Computed properties of ZrTiCSe (P-6m2)

The starting structure is a calculated one from the Open Quantum Materials Database.

Method
Our DFT code relaxed the cell in r2SCAN, with our DFT code's soft PAW datasets, plane waves to 500 eV, Gaussian smearing of 0.1 eV. A copy was also relaxed with PBEsol (our DFT code) and the machine-learned potential MACE-MPA-0.

Computing times, on virtual CPUs of a shared AMD EPYC server
Method | k-points | One run
r2SCAN (our DFT code) | 13×13×3 | 52 s on 1 CPU
PBEsol (our DFT code) | 13×13×3 | 29 s on 1 CPU
LAK (VASP) | 13×13×3 | not given
HSE06 (our DFT code) | 11×11×3 | 53 s on 6 CPUs
HISS (our DFT code) | 11×11×3 | 54 s on 6 CPUs
MACE-MPA-0 | n/a | under 1 s on 1 CPU
PBEsol+DMFT (w2dynamics) | 14×14×4 | not given
One run is the wall time to compute the 8-atom cell from scratch, at fixed geometry with those k-points, plus any analysis of its bands, orbitals and charges, which differs between methods. DMFT's k-points and times are for primitive cells, which can have fewer atoms, and one run covers its bands and all the iterations of its loop.

The formation energy's elemental references include diamond-cubic C. The resistivity is only the part that phonons cause in a perfect, ordered crystal, by the Boltzmann equation with harmonic phonons and no thermal expansion. In tests, half of 74 compounds measured 1.1 to 2 times r2SCAN's value, or 1.2 to 2.1 times PBEsol's, in part from their defects. A quarter measured more, carbides often several times as much, and a few about a third less than was computed. The mean over directions is the inverse of the mean conductivity, and is near a polycrystal's value.

Properties
Property | Method and value
Formation energy (eV/atom) | r2SCAN gives −1.313, PBEsol gives −1.232, MACE-MPA-0 gives −1.097
Volume per atom (Å³) | r2SCAN gives 14.97, PBEsol gives 14.51, MACE-MPA-0 gives 15.07
Resistivity from phonons at 300 K (mean over directions), in μΩ cm | r2SCAN gives 23.0, PBEsol gives 18.1
Bulk modulus (GPa) | PBEsol gives 169, MACE-MPA-0 gives 149

It has no band gap in r2SCAN, and the states at the Fermi level are mainly Ti d and Zr d. It has none in HSE06 or HISS either. Dynamical mean-field theory (PBEsol+DMFT in w2dynamics; U = 4.6 eV and J = 0.57 eV on Ti d; a static U of 3 eV on Se p) describes the paramagnet at 600 K. Such results depend on U and J, and some true Mott insulators stay metals. The paramagnet is a Fermi liquid. It has a mass enhancement of 1.1 and no large unscreened d moment.

Stability
At 0 K, r2SCAN finds no imaginary vibration in a supercell of 256 atoms.

Structure
The crystal is hexagonal (P-6m2). Its primitive cell in extended XYZ format, in Å:
8
Lattice="3.3799 0 0 -1.6899 2.9271 0 0 0 12.1048" pbc="T T T"
C 1.69 0.976 2.838
C 1.69 0.976 9.267
Ti 0 1.951 1.791
Ti 0 1.951 10.313
Se 0 0 0
Se 0 1.951 6.052
Zr 0 0 4.08
Zr 0 0 8.025